Computed properties of Zr3HfCr2N6 (P-62m)

This crystal was derived from ZrTiN2 (P-6m2; itself made from ZrN by substitution) by replacing Ti by Hf, then replacing 66.7% of the Hf by Cr in an ordered pattern.

Structure relaxed by PBEsol in the program VASP. Also run on that structure: TPSS (VASP). Relaxed separately: the machine-learned potential MACE-MPA-0.

Computing times, on virtual CPUs of a shared server
Method | k-points | One run
PBEsol (VASP) | 6×7×7 | 2 min on 4 CPUs
TPSS (VASP) | 6×7×7 | 12 min on 4 CPUs
MACE-MPA-0 | n/a | under 1 s on 1 CPU
One run is the wall time to compute the 12-atom cell from scratch, at fixed geometry with those k-points, plus any analysis of its bands, orbitals and charges, which differs between methods.

The density of states is a broadened average over interpolated bands, and can be 20% or more from the value at the Fermi level itself. The spins were started parallel, and another order may lie lower.

The crystal is hexagonal (P-62m). Its primitive cell in extended XYZ format, in Å:
12
Lattice="0 0 -5.3236 0 5.2356 0 4.5342 2.6178 0" pbc="T T T"
N 3.023 3.545 -1.408
N 0.047 3.463 -1.408
N 1.464 0.845 -1.408
N 3.023 3.545 -3.916
N 0.047 3.463 -3.916
N 1.464 0.845 -3.916
Cr 0 1.745 -2.662
Cr 1.511 4.363 -2.662
Hf 3.023 1.745 -2.662
Zr 3.023 5.21 0
Zr 0.022 0.013 0
Zr 1.49 2.63 0

Formation energy (eV/atom): PBEsol gives −1.294, MACE-MPA-0 gives −1.160
Spin moment per atom (μB): PBEsol gives 0.19, TPSS gives 0.25
Volume per atom (Å³): PBEsol gives 10.53, MACE-MPA-0 gives 11.00
Bulk modulus (GPa): MACE-MPA-0 gives 182
Density of states within 0.4 eV of E_F (states/eV per atom): PBEsol gives 0.59, TPSS gives 0.52

It has no band gap in PBEsol, and the states at the Fermi level are mainly Cr d and Zr d.

At 0 K, MACE-MPA-0 finds it unstable, with imaginary vibration at the zone centre (down to 43i cm⁻¹).